Relaxed structures: HgPSe3

Sheets with different numbers of (001) layers were taken from layered HgPSe3, stacked as in the bulk. Each sheet stands free in vacuum, and its atoms and in-plane lattice relaxed.

HgPSe3 (C2/c), relaxed in r2SCAN+D3(BJ) (VASP):
{"group": "C2/c", "cell": {"a": 6.573, "b": 11.451, "c": 13.69, "beta": 98.28}, "sites": [["Hg", "8f", 0.1759, 0.4065, 0.9352], ["P", "8f", 0.2056, 0.2665, 0.417], ["Se", "8f", 0.1181, 0.0821, 0.6224], ["Se", "8f", 0.127, 0.302, 0.1118], ["Se", "8f", 0.2166, 0.3898, 0.6584]]}

HgPSe3 (C2/c), relaxed in PBE+D3(BJ) (VASP):
{"group": "C2/c", "cell": {"a": 6.518, "b": 11.436, "c": 13.531, "beta": 98.93}, "sites": [["Hg", "8f", 0.1777, 0.4052, 0.9316], ["P", "8f", 0.2037, 0.2657, 0.4155], ["Se", "8f", 0.1121, 0.0832, 0.6247], ["Se", "8f", 0.1342, 0.305, 0.1145], ["Se", "8f", 0.2246, 0.3946, 0.6604]]}

A sheet of HgPSe3 (C2/c), 1 layer, relaxed in r2SCAN+D3(BJ) (VASP):
10
Lattice="6.7089 -0.1826 0 -3.516 5.8275 0 0 0 17.2831" pbc="T T F"
Se 4.27 1.139 6.515
Se -2.825 4.839 6.946
Se 0.498 3.276 7.068
P -1.658 3.055 7.503
Hg 1.982 0.87 8.184
Hg 1.211 4.774 9.099
P 4.851 2.59 9.78
Se 2.695 2.368 10.215
Se 6.018 0.806 10.337
Se -1.077 4.506 10.769

A sheet of HgPSe3 (C2/c), 1 layer, relaxed in PBE+D3(BJ) (VASP):
10
Lattice="6.5744 -0.1016 0 -3.3765 5.7779 0 0 0 17.2831" pbc="T T F"
Se 4.312 1.118 6.523
Se 3.734 4.67 6.93
Se 0.58 3.406 7.082
P -1.581 3.038 7.503
Hg 1.92 1.001 7.883
Hg 1.278 4.675 9.4
P 4.779 2.638 9.78
Se 2.618 2.27 10.201
Se -0.536 1.006 10.353
Se -1.114 4.558 10.76

A sheet of HgPSe3 (C2/c), 2 layers, relaxed in r2SCAN+D3(BJ) (VASP):
20
Lattice="6.5849 0 0 -3.2925 5.7293 0 0 0 23.9641" pbc="T T F"
Se 4.378 1.288 6.417
Se -2.717 4.803 6.92
Se 0.635 3.421 7.054
P -1.504 3.051 7.443
Hg 2.04 1.033 7.803
Hg 1.32 4.671 9.401
P 4.843 2.682 9.7
Se 2.712 2.296 10.122
Se -0.524 0.938 10.248
Se -1.063 4.463 10.721
Se 2.111 4.463 13.243
Se 1.572 0.938 13.716
Se 4.921 2.296 13.842
P 2.791 2.682 14.265
Hg -0.271 4.671 14.563
Hg 5.593 1.033 16.161
P 2.552 3.051 16.521
Se 0.414 3.421 16.91
Se 3.765 4.803 17.044
Se 3.255 1.288 17.547

A sheet of HgPSe3 (C2/c), 2 layers, relaxed in PBE+D3(BJ) (VASP):
20
Lattice="6.5286 0 0 -3.2643 5.7224 0 0 0 23.9641" pbc="T T F"
Se 4.366 1.226 6.475
Se 3.755 4.777 6.955
Se 0.649 3.468 7.1
P -1.502 3.041 7.486
Hg 1.97 1.063 7.769
Hg 1.335 4.634 9.545
P 4.792 2.685 9.75
Se 2.654 2.242 10.181
Se -0.46 0.957 10.307
Se -1.103 4.519 10.762
Se 2.142 4.519 13.202
Se 1.499 0.957 13.658
Se 4.914 2.242 13.783
P 2.776 2.685 14.214
Hg -0.296 4.634 14.419
Hg 5.598 1.063 16.195
P 2.542 3.041 16.478
Se 0.39 3.468 16.864
Se -2.715 4.777 17.009
Se 3.202 1.226 17.49
